Crystal record: Co2Ni3 (C2/m)

Co2Ni3 was modelled from Fe2Ni3 (C2/m) by replacing Fe by Co.

The geometry is from r2SCAN (our DFT code, 500 eV cutoff) under symmetry constraints. Single-point runs followed with PBEsol+SOC (VASP). Values from PBEsol (our DFT code) and the machine-learned potential MACE-MPA-0 follow a separate relaxation.

Computing times, on virtual CPUs of a shared AMD EPYC server
Method | k-points | One run
r2SCAN (our DFT code) | 13×13×10 | 2.5 min on 2 CPUs
PBEsol (our DFT code) | 13×13×10 | 3 min on 1 CPU
PBEsol+SOC (VASP) | 13×13×10 | not given
r2SCAN+rVV10 (our DFT code) | 13×13×10 | 62 s on 2 CPUs
HSE06 (our DFT code) | 11×11×8 | 97 s on 16 CPUs
RPA@PBEsol (VASP) | n/a | not given
MACE-MPA-0 | n/a | under 1 s on 1 CPU
PBEsol+DMFT (w2dynamics) | 12×12×12 | not given
One run is the wall time to compute the 5-atom cell from scratch, at fixed geometry with those k-points, plus any analysis of its bands, orbitals and charges, which differs between methods. The RPA's time for a cell covers about twenty starts of its program, on the primitive cell and several k-meshes, which count as one run. DMFT's k-points and times are for primitive cells, which can have fewer atoms, and one run covers its bands and all the iterations of its loop.

r2SCAN tends to overstate a metal's moments. The density of states is a broadened average over interpolated bands, and can be 20% or more from the value at the Fermi level itself. Bulk Co2Ni3 was computed with parallel spins. At its relaxed geometry under PBEsol, the lower of two antiparallel starts ends about 70 meV per magnetic atom higher, and no other order was tried.

The crystal is monoclinic (C2/m). Its primitive cell in extended XYZ format, in Å:
5
Lattice="3.9277 -1.7668 -0.0694 3.9277 1.7668 -0.0694 -3.9868 0 3.8921" pbc="T T T"
Co 2.334 0 0.72
Co 1.535 0 3.034
Ni 0 0 0
Ni -0.813 0 2.315
Ni 4.682 0 1.438

Property | r2SCAN | PBEsol | PBEsol+SOC | MACE-MPA-0
Formation energy (eV/atom) | −0.011 | −0.001 | n/a | −0.005
Spin moment per atom (μB) | 1.18 | 1.04 | 1.04 | n/a
Volume per atom (Å³) | 10.61 | 10.39 | n/a | 10.96
Bulk modulus (GPa) | 218 | 236 | n/a | 221
Density of states within 0.4 eV of E_F (states/eV per atom) | 0.93 | 1.18 | 1.22 | n/a
Shear modulus (GPa) | 106 | 120 | n/a | 115
Debye temperature from elasticity (K) | 513 | 544 | n/a | 536

It has no band gap in r2SCAN, and the states at the Fermi level are mainly Ni d and Co d. Dynamical mean-field theory (PBEsol+DMFT in w2dynamics; U = 7.3 eV and J = 0.88 eV on Co d; U = 8.5 eV and J = 0.93 eV on Ni d) describes the paramagnet at 600 K. Such results depend on U and J. The paramagnet is a metal whose quasiparticles are damped, so its mass enhancement is rough. It has a mass enhancement of 2.7 and unscreened d moments of up to 1.2 μB.

At 0 K, PBEsol finds no imaginary vibration at the zone centre. The RPA's numerical error is about 5 meV per atom in a crystal with a clear gap and 15 in one without (40 in a magnetic metal), or at times three times that, so it doesn't resolve smaller differences. Its formation energies count from magnetic elements whose own energies can be 0.1 to 0.2 eV per atom off. In RPA@PBEsol (VASP), at the r2SCAN geometry and so with some strain energy, this crystal's formation energy from the elements is −0.012 eV/atom.